Relaxed structures: KScS2

In KScS2, one S atom in 14 was replaced by P, Cl or As. All runs used one cell of 28 atoms, in which the atoms and the lattice relaxed.

KScS2 (R-3m), relaxed in GAM (VASP):
{"group": "R-3m", "cell": {"a": 3.867, "c": 21.859}, "sites": [["K", "3a", 0, 0, 0], ["S", "6c", 0, 0, 0.2304], ["Sc", "3b", 0, 0, 0.5]]}

KScS2 (R-3m), relaxed in r2SCAN+D3(BJ)-ATM (our DFT code):
{"group": "R-3m", "cell": {"a": 3.807, "c": 21.649}, "sites": [["K", "3a", 0, 0, 0], ["S", "6c", 0, 0, 0.2314], ["Sc", "3b", 0, 0, 0.5]]}

P substituting for S in KScS2 (R-3m), 1 in 14, spin-polarized, relaxed in r2SCAN (our DFT code):
{"group": "R3", "cell": {"a": 10.195, "c": 21.661}, "sites": [["K", "3a", 0, 0, 0.0009], ["K", "9b", 0.0471, 0.8092, 0.6669], ["K", "9b", 0.14, 0.423, 0.9998], ["P", "3a", 0, 0, 0.2274], ["S", "3a", 0, 0, 0.7688], ["S", "9b", 0.0445, 0.8099, 0.8978], ["S", "9b", 0.0514, 0.8134, 0.4348], ["S", "9b", 0.1435, 0.4314, 0.231], ["S", "9b", 0.1451, 0.4304, 0.7705], ["Sc", "3a", 0, 0, 0.4997], ["Sc", "9b", 0.0494, 0.8029, 0.1671], ["Sc", "9b", 0.1419, 0.4293, 0.5]]}

P substituting for S in KScS2 (R-3m), 1 in 14, spin-polarized, relaxed in PBEsol (our DFT code):
{"group": "R3", "cell": {"a": 10.012, "c": 21.649}, "sites": [["K", "3a", 0, 0, 0.0002], ["K", "9b", 0.0457, 0.8077, 0.6663], ["K", "9b", 0.1403, 0.4251, 0.0006], ["P", "3a", 0, 0, 0.2318], ["S", "3a", 0, 0, 0.7684], ["S", "9b", 0.0474, 0.8106, 0.8977], ["S", "9b", 0.0486, 0.8107, 0.4354], ["S", "9b", 0.1425, 0.4295, 0.2311], ["S", "9b", 0.1429, 0.4281, 0.7689], ["Sc", "3a", 0, 0, 0.4999], ["Sc", "9b", 0.048, 0.8089, 0.1666], ["Sc", "9b", 0.1432, 0.4288, 0.4999]]}

P substituting for S in KScS2 (R-3m), 1 in 14, spin-polarized, relaxed in GAM (VASP):
{"group": "R3", "cell": {"a": 10.301, "c": 21.771}, "sites": [["K", "3a", 0, 0, 0.001], ["K", "9b", 0.0468, 0.8093, 0.6669], ["K", "9b", 0.1401, 0.4234, 0], ["P", "3a", 0, 0, 0.2258], ["S", "3a", 0, 0, 0.7695], ["S", "9b", 0.0448, 0.8098, 0.8972], ["S", "9b", 0.0513, 0.8133, 0.4354], ["S", "9b", 0.1435, 0.431, 0.2305], ["S", "9b", 0.1444, 0.4297, 0.7708], ["Sc", "3a", 0, 0, 0.4996], ["Sc", "9b", 0.0492, 0.8036, 0.1673], ["Sc", "9b", 0.1419, 0.4291, 0.4999]]}

P substituting for S in KScS2 (R-3m), 1 in 14, spin-polarized, relaxed in r2SCAN+D3(BJ)-ATM (our DFT code):
{"group": "R3", "cell": {"a": 10.145, "c": 21.542}, "sites": [["K", "3a", 0, 0, 0.9991], ["K", "9b", 0.0504, 0.2437, 0.6669], ["K", "9b", 0.1426, 0.7138, 0.9997], ["P", "3a", 0, 0, 0.7723], ["S", "3a", 0, 0, 0.2315], ["S", "9b", 0.0455, 0.2353, 0.4352], ["S", "9b", 0.0479, 0.2361, 0.8966], ["S", "9b", 0.1432, 0.7111, 0.7685], ["S", "9b", 0.1469, 0.7182, 0.2323], ["Sc", "3a", 0, 0, 0.5003], ["Sc", "9b", 0.0459, 0.2374, 0.1667], ["Sc", "9b", 0.1362, 0.7162, 0.4997]]}

P substituting for S in KScS2 (R-3m), 1 in 14, spin-polarized, relaxed in HSE06 (our DFT code):
{"group": "R3", "cell": {"a": 10.19, "c": 21.696}, "sites": [["K", "3a", 0, 0, 0.0011], ["K", "9b", 0.047, 0.8093, 0.6669], ["K", "9b", 0.1399, 0.4229, 0.9997], ["P", "3a", 0, 0, 0.227], ["S", "3a", 0, 0, 0.7692], ["S", "9b", 0.0442, 0.8098, 0.8975], ["S", "9b", 0.0517, 0.8136, 0.435], ["S", "9b", 0.1436, 0.4315, 0.2307], ["S", "9b", 0.1452, 0.4306, 0.7709], ["Sc", "3a", 0, 0, 0.4997], ["Sc", "9b", 0.0496, 0.8023, 0.1671], ["Sc", "9b", 0.1415, 0.4294, 0.4999]]}

Cl substituting for S in KScS2 (R-3m), 1 in 14, relaxed in r2SCAN (our DFT code):
{"group": "R3", "cell": {"a": 10.129, "c": 21.744}, "sites": [["Cl", "3a", 0, 0, 0.2343], ["K", "3a", 0, 0, 0.0001], ["K", "9b", 0.05, 0.8126, 0.6669], ["K", "9b", 0.1401, 0.4237, 0.0007], ["S", "3a", 0, 0, 0.7691], ["S", "9b", 0.0462, 0.807, 0.8982], ["S", "9b", 0.051, 0.8133, 0.4338], ["S", "9b", 0.1439, 0.4268, 0.2315], ["S", "9b", 0.1458, 0.4319, 0.7702], ["Sc", "3a", 0, 0, 0.5009], ["Sc", "9b", 0.0507, 0.7973, 0.1635], ["Sc", "9b", 0.1408, 0.4304, 0.5004]]}

Cl substituting for S in KScS2 (R-3m), 1 in 14, relaxed in PBEsol (our DFT code):
{"group": "R3", "cell": {"a": 10.005, "c": 21.552}, "sites": [["Cl", "3a", 0, 0, 0.7663], ["K", "3a", 0, 0, 0.9999], ["K", "9b", 0.0499, 0.2428, 0.6659], ["K", "9b", 0.1458, 0.7165, 0.9997], ["S", "3a", 0, 0, 0.2312], ["S", "9b", 0.0472, 0.2349, 0.8968], ["S", "9b", 0.0504, 0.24, 0.4348], ["S", "9b", 0.1403, 0.7129, 0.7681], ["S", "9b", 0.147, 0.7179, 0.233], ["Sc", "3a", 0, 0, 0.499], ["Sc", "9b", 0.0438, 0.2363, 0.1663], ["Sc", "9b", 0.1311, 0.7172, 0.5031]]}

Cl substituting for S in KScS2 (R-3m), 1 in 14, relaxed in GAM (VASP):
{"group": "R3", "cell": {"a": 10.26, "c": 21.845}, "sites": [["Cl", "3a", 0, 0, 0.7631], ["K", "3a", 0, 0, 0.9995], ["K", "9b", 0.0493, 0.2432, 0.6662], ["K", "9b", 0.1456, 0.7164, 0], ["S", "3a", 0, 0, 0.2306], ["S", "9b", 0.0474, 0.2346, 0.8955], ["S", "9b", 0.0505, 0.2393, 0.436], ["S", "9b", 0.1402, 0.7121, 0.7692], ["S", "9b", 0.1464, 0.7173, 0.2325], ["Sc", "3a", 0, 0, 0.4988], ["Sc", "9b", 0.0409, 0.2348, 0.1664], ["Sc", "9b", 0.1276, 0.7182, 0.5037]]}

Cl substituting for S in KScS2 (R-3m), 1 in 14, relaxed in r2SCAN+D3(BJ)-ATM (our DFT code):
{"group": "R3", "cell": {"a": 10.077, "c": 21.632}, "sites": [["Cl", "3a", 0, 0, 0.7657], ["K", "3a", 0, 0, 0], ["K", "9b", 0.0498, 0.2428, 0.666], ["K", "9b", 0.146, 0.7167, 0.9997], ["S", "3a", 0, 0, 0.2313], ["S", "9b", 0.0472, 0.2348, 0.8969], ["S", "9b", 0.0505, 0.2401, 0.4347], ["S", "9b", 0.1403, 0.713, 0.768], ["S", "9b", 0.1467, 0.7177, 0.2332], ["Sc", "3a", 0, 0, 0.4991], ["Sc", "9b", 0.0438, 0.2363, 0.1663], ["Sc", "9b", 0.131, 0.7172, 0.5032]]}

As substituting for S in KScS2 (R-3m), 1 in 14, spin-polarized, relaxed in r2SCAN (our DFT code):
{"group": "R3", "cell": {"a": 10.134, "c": 21.983}, "sites": [["As", "3a", 0, 0, 0.2369], ["K", "3a", 0, 0, 0.9997], ["K", "9b", 0.0443, 0.8068, 0.6657], ["K", "9b", 0.1364, 0.4201, 0.0025], ["S", "3a", 0, 0, 0.7686], ["S", "9b", 0.0477, 0.8101, 0.897], ["S", "9b", 0.0492, 0.8112, 0.4357], ["S", "9b", 0.1422, 0.4289, 0.2302], ["S", "9b", 0.1441, 0.4279, 0.7691], ["Sc", "3a", 0, 0, 0.4998], ["Sc", "9b", 0.0488, 0.8073, 0.165], ["Sc", "9b", 0.1431, 0.4296, 0.4998]]}

As substituting for S in KScS2 (R-3m), 1 in 14, spin-polarized, relaxed in PBEsol (our DFT code):
{"group": "R3", "cell": {"a": 10.025, "c": 21.714}, "sites": [["As", "3a", 0, 0, 0.2354], ["K", "3a", 0, 0, 0], ["K", "9b", 0.0445, 0.8068, 0.6659], ["K", "9b", 0.1368, 0.4204, 0.0018], ["S", "3a", 0, 0, 0.7682], ["S", "9b", 0.0469, 0.8105, 0.8974], ["S", "9b", 0.0495, 0.8116, 0.4352], ["S", "9b", 0.1423, 0.4297, 0.2306], ["S", "9b", 0.144, 0.4284, 0.7692], ["Sc", "3a", 0, 0, 0.4997], ["Sc", "9b", 0.0488, 0.8066, 0.1657], ["Sc", "9b", 0.1431, 0.4294, 0.4997]]}

As substituting for S in KScS2 (R-3m), 1 in 14, spin-polarized, relaxed in GAM (VASP):
{"group": "R3", "cell": {"a": 10.334, "c": 21.803}, "sites": [["As", "3a", 0, 0, 0.7705], ["K", "3a", 0, 0, 0.9988], ["K", "9b", 0.0515, 0.2485, 0.6656], ["K", "9b", 0.1419, 0.7123, 0.0002], ["S", "3a", 0, 0, 0.2309], ["S", "9b", 0.0449, 0.2344, 0.4367], ["S", "9b", 0.049, 0.2365, 0.8953], ["S", "9b", 0.1432, 0.7098, 0.7698], ["S", "9b", 0.1478, 0.7193, 0.2317], ["Sc", "3a", 0, 0, 0.5003], ["Sc", "9b", 0.0448, 0.2365, 0.1669], ["Sc", "9b", 0.1326, 0.7168, 0.5002]]}

As substituting for S in KScS2 (R-3m), 1 in 14, spin-polarized, relaxed in r2SCAN+D3(BJ)-ATM (our DFT code):
{"group": "R3", "cell": {"a": 10.084, "c": 21.858}, "sites": [["As", "3a", 0, 0, 0.7629], ["K", "3a", 0, 0, 0.0003], ["K", "9b", 0.0498, 0.247, 0.6643], ["K", "9b", 0.1403, 0.7111, 0.0009], ["S", "3a", 0, 0, 0.2318], ["S", "9b", 0.0466, 0.2377, 0.4361], ["S", "9b", 0.0496, 0.2388, 0.8979], ["S", "9b", 0.1434, 0.7142, 0.7693], ["S", "9b", 0.1446, 0.7159, 0.2314], ["Sc", "3a", 0, 0, 0.5003], ["Sc", "9b", 0.0468, 0.2371, 0.1669], ["Sc", "9b", 0.1405, 0.7156, 0.5015]]}
